Computed properties of CoRhNi4Si6 (I4/mmm)

This crystal was modelled from CoNi2Ga3 (P4/mmm) by replacing Ga by Si, then replacing 50% of the Co by Rh in an ordered pattern.

We optimised the atoms and lattice with plane-wave r2SCAN in VASP, keeping the symmetry. For comparison we relaxed it with PBEsol (VASP).

Computing times, on virtual CPUs of a shared Intel Xeon server
Method | k-points | One run
r2SCAN (VASP) | 8×8×8 | not given
PBEsol (VASP) | 8×8×8 | not given
rSCAN (GPAW) | 8×8×8 | 30 min on 8 CPUs
MVS (VASP) | 8×8×8 | not given
HSE06 (VASP) | 8×8×8 | not given
RPA@r2SCAN (VASP) | n/a | not given
One run is the wall time to compute the 12-atom cell from scratch, at fixed geometry with those k-points, plus any analysis of its bands, orbitals and charges, which differs between methods. HSE06 (VASP) takes its exact exchange from every second k-point along each axis. The RPA's time for a cell covers about twenty starts of its program, on the primitive cell and several k-meshes, which count as one run.

A machine-learned potential finds that this structure, once disturbed, distorts and gains at least 111 meV per atom. The properties listed below are for a state with no moment on Co or Ni. Optical values are for the mean permittivity over polarisations, from direct transitions, broadened by 0.1 eV or more, and lack excitons, local fields and phonons. They have a k-mesh of their own (12×12×12), which can leave them a few per cent off. Free electrons have Gaussian fillings of 0.2 eV here, and an assumed damping of 0.1 eV. In tests on known metals, the reflectance of orange or red light was typically 5 points off, but up to 30 in coloured ones such as copper and gold. In tests on known crystals, the index and extinction at 193 nm were typically 0.1 off, and at times 0.6.

The crystal is tetragonal (I4/mmm). Its primitive cell in extended XYZ format, in Å:
12
Lattice="-2.8457 2.8457 0 -2.8457 -2.8457 0 2.8457 0 8.3037" pbc="T T T"
Rh 0 0 0
Co -2.846 0 0
Ni 0 0 2.841
Ni -2.846 0 2.796
Ni 0 0 5.508
Ni -2.846 0 5.462
Si -1.423 -1.423 4.152
Si -1.423 1.423 4.152
Si -1.423 -1.423 1.432
Si -1.423 1.423 1.432
Si -1.423 -1.423 6.872
Si -1.423 1.423 6.872

Property | r2SCAN | PBEsol
Formation energy (eV/atom) | −0.283 | −0.440
Volume per atom (Å³) | 11.21 | 11.25
Reflectance at 589 nm (%) | 52.9 | 52.4
Refractive index at 589 nm | 2.59 | 2.58
Extinction coefficient at 193 nm | 2.27 | 3.43

It has no band gap in r2SCAN. It has none in HSE06 either. The tight-binding model GFN1-xTB has no result, as it relaxes the crystal to another structure.

At 0 K, the machine-learned potential MACE-MPA-0 finds it unstable, with imaginary vibration at the zone centre (down to 67i cm⁻¹). The RPA's numerical error is about 5 meV per atom in a crystal with a clear gap and 15 in one without, or at times three times that, so it doesn't resolve smaller differences. Its formation energies count from magnetic elements whose own energies can be 0.1 to 0.2 eV per atom off. In RPA@r2SCAN (VASP), at the r2SCAN geometry, this crystal's formation energy from the elements is −0.191 eV/atom.